Relaxed structures: NaBr

In NaBr, a fraction x of the Br atoms was replaced by Cl. Every composition used one cell of 8 atoms with 4 of these sites, and the atoms and the lattice relaxed.

NaBr (Fm-3m), relaxed in r2SCAN (VASP):
{"group": "Fm-3m", "cell": {"a": 5.919}, "sites": [["Br", "4b", 0, 0, 0.5], ["Na", "4a", 0, 0, 0]]}

NaBr (Fm-3m), relaxed in SOGGA (VASP):
{"group": "Fm-3m", "cell": {"a": 5.9}, "sites": [["Br", "4b", 0, 0, 0.5], ["Na", "4a", 0, 0, 0]]}

Na4Br3Cl (Pm-3m), relaxed in r2SCAN (VASP):
{"group": "Pm-3m", "cell": {"a": 5.851}, "sites": [["Br", "3d", 0, 0, 0.5], ["Cl", "1b", 0.5, 0.5, 0.5], ["Na", "1a", 0, 0, 0], ["Na", "3c", 0, 0.5, 0.5]]}

Na4Br3Cl (Pm-3m), relaxed in SOGGA (VASP):
{"group": "Pm-3m", "cell": {"a": 5.829}, "sites": [["Br", "3d", 0, 0, 0.5], ["Cl", "1b", 0.5, 0.5, 0.5], ["Na", "1a", 0, 0, 0], ["Na", "3c", 0, 0.5, 0.5]]}

Na2BrCl (P4/mmm), relaxed in r2SCAN (VASP):
{"group": "P4/mmm", "cell": {"a": 4.087, "c": 5.775}, "sites": [["Br", "1c", 0.5, 0.5, 0], ["Cl", "1b", 0, 0, 0.5], ["Na", "1a", 0, 0, 0], ["Na", "1d", 0.5, 0.5, 0.5]]}

Na2BrCl (P4/mmm), relaxed in SOGGA (VASP):
{"group": "P4/mmm", "cell": {"a": 4.069, "c": 5.75}, "sites": [["Br", "1c", 0.5, 0.5, 0], ["Cl", "1b", 0, 0, 0.5], ["Na", "1a", 0, 0, 0], ["Na", "1d", 0.5, 0.5, 0.5]]}

Na2BrCl (P4/mmm), relaxed in LDA (SIESTA):
{"group": "P4/mmm", "cell": {"a": 3.994, "c": 5.641}, "sites": [["Br", "1c", 0.5, 0.5, 0], ["Cl", "1b", 0, 0, 0.5], ["Na", "1a", 0, 0, 0], ["Na", "1d", 0.5, 0.5, 0.5]]}

Na4BrCl3 (Pm-3m), relaxed in r2SCAN (VASP):
{"group": "Pm-3m", "cell": {"a": 5.683}, "sites": [["Br", "1a", 0, 0, 0], ["Cl", "3c", 0, 0.5, 0.5], ["Na", "1b", 0.5, 0.5, 0.5], ["Na", "3d", 0, 0, 0.5]]}

Na4BrCl3 (Pm-3m), relaxed in SOGGA (VASP):
{"group": "Pm-3m", "cell": {"a": 5.672}, "sites": [["Br", "1a", 0, 0, 0], ["Cl", "3c", 0, 0.5, 0.5], ["Na", "1b", 0.5, 0.5, 0.5], ["Na", "3d", 0, 0, 0.5]]}

Na4BrCl3 (Pm-3m), relaxed in LDA (GPAW):
{"group": "Pm-3m", "cell": {"a": 5.551}, "sites": [["Br", "1a", 0, 0, 0], ["Cl", "3c", 0, 0.5, 0.5], ["Na", "1b", 0.5, 0.5, 0.5], ["Na", "3d", 0, 0, 0.5]]}

NaCl (Fm-3m), relaxed in r2SCAN (VASP):
{"group": "Fm-3m", "cell": {"a": 5.575}, "sites": [["Cl", "4b", 0, 0, 0.5], ["Na", "4a", 0, 0, 0]]}

NaCl (Fm-3m), relaxed in SOGGA (VASP):
{"group": "Fm-3m", "cell": {"a": 5.584}, "sites": [["Cl", "4b", 0, 0, 0.5], ["Na", "4a", 0, 0, 0]]}

NaCl (Fm-3m), relaxed in LDA (GPAW):
{"group": "Fm-3m", "cell": {"a": 5.46}, "sites": [["Cl", "4b", 0, 0, 0.5], ["Na", "4a", 0, 0, 0]]}
